Relaxed structures: Ti3Te

One point defect at a time was put into Ti3Te: Te-on-Ti antisite; Te vacancy. The perfect cell has 32 atoms. Its lattice was held, and the atoms relaxed.

A neutral Te-on-Ti antisite in Ti3Te (Pm-3n), 32-atom cell, relaxed in r2SCAN:
{"group": "I-4m2", "cell": {"a": 10.362, "c": 10.362}, "sites": [["Te", "2b", 0, 0, 0.5], ["Te", "8i", 0, 0.2528, 0.8745], ["Te", "8i", 0, 0.2711, 0.3629], ["Ti", "2a", 0, 0, 0], ["Ti", "2c", 0, 0.5, 0.25], ["Ti", "2d", 0, 0.5, 0.75], ["Ti", "4e", 0, 0, 0.2397], ["Ti", "4f", 0, 0.5, 0.5042], ["Ti", "16j", 0.1243, 0.2491, 0.6243], ["Ti", "16j", 0.1283, 0.2464, 0.1224]]}

A neutral Te-on-Ti antisite in Ti3Te (Pm-3n), 32-atom cell, relaxed in PBEsol:
{"group": "I-4m2", "cell": {"a": 10.257, "c": 10.257}, "sites": [["Te", "2a", 0, 0, 0], ["Te", "8i", 0, 0.2526, 0.3745], ["Te", "8i", 0, 0.27, 0.8634], ["Ti", "2b", 0, 0, 0.5], ["Ti", "2c", 0, 0.5, 0.25], ["Ti", "2d", 0, 0.5, 0.75], ["Ti", "4e", 0, 0, 0.2605], ["Ti", "4f", 0, 0.5, 0.0049], ["Ti", "16j", 0.124, 0.2489, 0.1238], ["Ti", "16j", 0.1283, 0.247, 0.6226]]}

A neutral Te-on-Ti antisite in Ti3Te (Pm-3n), 32-atom cell, relaxed in r2SCAN+SOC:
{"group": "I-4m2", "cell": {"a": 10.363, "c": 10.363}, "sites": [["Te", "2a", 0, 0, 0], ["Te", "8i", 0, 0.2528, 0.3745], ["Te", "8i", 0, 0.2711, 0.8628], ["Ti", "2b", 0, 0, 0.5], ["Ti", "2c", 0, 0.5, 0.25], ["Ti", "2d", 0, 0.5, 0.75], ["Ti", "4e", 0, 0, 0.2603], ["Ti", "4f", 0, 0.5, 0.0042], ["Ti", "16j", 0.1243, 0.2491, 0.1244], ["Ti", "16j", 0.1283, 0.2463, 0.6224]]}

A neutral Te vacancy in Ti3Te (Pm-3n), 32-atom cell, relaxed in r2SCAN:
{"group": "Im-3", "cell": {"a": 10.362}, "sites": [["Te", "6b", 0, 0, 0.5], ["Te", "8c", 0.25, 0.25, 0.25], ["Ti", "24g", 0, 0.1214, 0.2554], ["Ti", "24g", 0, 0.3722, 0.2466]]}

A neutral Te vacancy in Ti3Te (Pm-3n), 32-atom cell, relaxed in PBEsol:
{"group": "Im-3", "cell": {"a": 10.257}, "sites": [["Te", "6b", 0, 0, 0.5], ["Te", "8c", 0.25, 0.25, 0.25], ["Ti", "24g", 0, 0.1217, 0.2529], ["Ti", "24g", 0, 0.3722, 0.2473]]}

A neutral Te vacancy in Ti3Te (Pm-3n), 32-atom cell, relaxed in r2SCAN+SOC:
{"group": "Im-3", "cell": {"a": 10.363}, "sites": [["Te", "6b", 0, 0, 0.5], ["Te", "8c", 0.25, 0.25, 0.25], ["Ti", "24g", 0, 0.1214, 0.2554], ["Ti", "24g", 0, 0.3722, 0.2465]]}
